Tetragonal Ba3CaSe4 from first principles

The starting structure is a calculated one from the Open Quantum Materials Database.

We optimised the atoms and lattice with plane-wave HSE06 in VASP, keeping the symmetry. We then ran RPA@r2SCAN (VASP) on the result. For comparison we relaxed it with r2SCAN (VASP).

Computing times, on virtual CPUs of a shared Intel Xeon server
Method | k-points | One run
HSE06 (VASP) | 3×1×3 | not given
r2SCAN (VASP) | 5×2×5 | not given
MS2 (GPAW) | 5×2×5 | 4.9 min on 4 CPUs
TASK (GPAW) | 5×2×5 | 4.8 min on 4 CPUs
HSEsol (VASP) | 3×1×3 | not given
RPA@r2SCAN (VASP) | n/a | not given
One run is the wall time to compute the 8-atom cell from scratch, at fixed geometry with those k-points, plus any analysis of its bands, orbitals and charges, which differs between methods. Semilocal runs correct the energies, forces and stresses of HSE06 (VASP) for a coarse k-mesh, and a single run's time leaves them out. The RPA's time for a cell covers about twenty starts of its program, on the primitive cell and several k-meshes, which count as one run.

The RPA's numerical error is about 5 meV per atom in a crystal with a clear gap and 15 in one without, or at times three times that, so it doesn't resolve smaller differences. The HSE06 k-mesh is coarse, which can put its gap about 0.1 eV off.

The crystal is tetragonal (P4/mmm). Its primitive cell in fractional coordinates:
a, b, c = 4.602, 12.922, 4.602 Å; α, β, γ = 90°, 90°, 90°
Ca 0 0.5 0.997
Se 0.5 0 0.497
Se 0.5 0.5 0.497
Se 0 0.2635 0.997
Se 0 0.7365 0.997
Ba 0 0 0.997
Ba 0.5 0.2569 0.497
Ba 0.5 0.7431 0.497

At 0 K, PBEsol in the program VASP finds no imaginary vibration at the zone centre, though the machine-learned potential PET-OMat-S finds a vibration that is very soft or unstable.

Property | HSE06 | r2SCAN | RPA@r2SCAN
Band gap (eV) | 2.78 | 2.31 | n/a
Formation energy (eV/atom) | −2.226 | −2.313 | −2.298
Volume per atom (Å³) | 34.20 | 34.40 | n/a
Bulk modulus (GPa) | 40 | 41 | n/a
Harmonic-mean electron mass (m_e) | n/a | 0.434 | n/a
Harmonic-mean hole mass (m_e) | n/a | 0.53 | n/a

In HSE06 the gap is direct; the valence edge is mainly Se p; the conduction edge is mainly Ba d. LDA in the program GPAW disagrees on the band gap, giving 1.57 eV.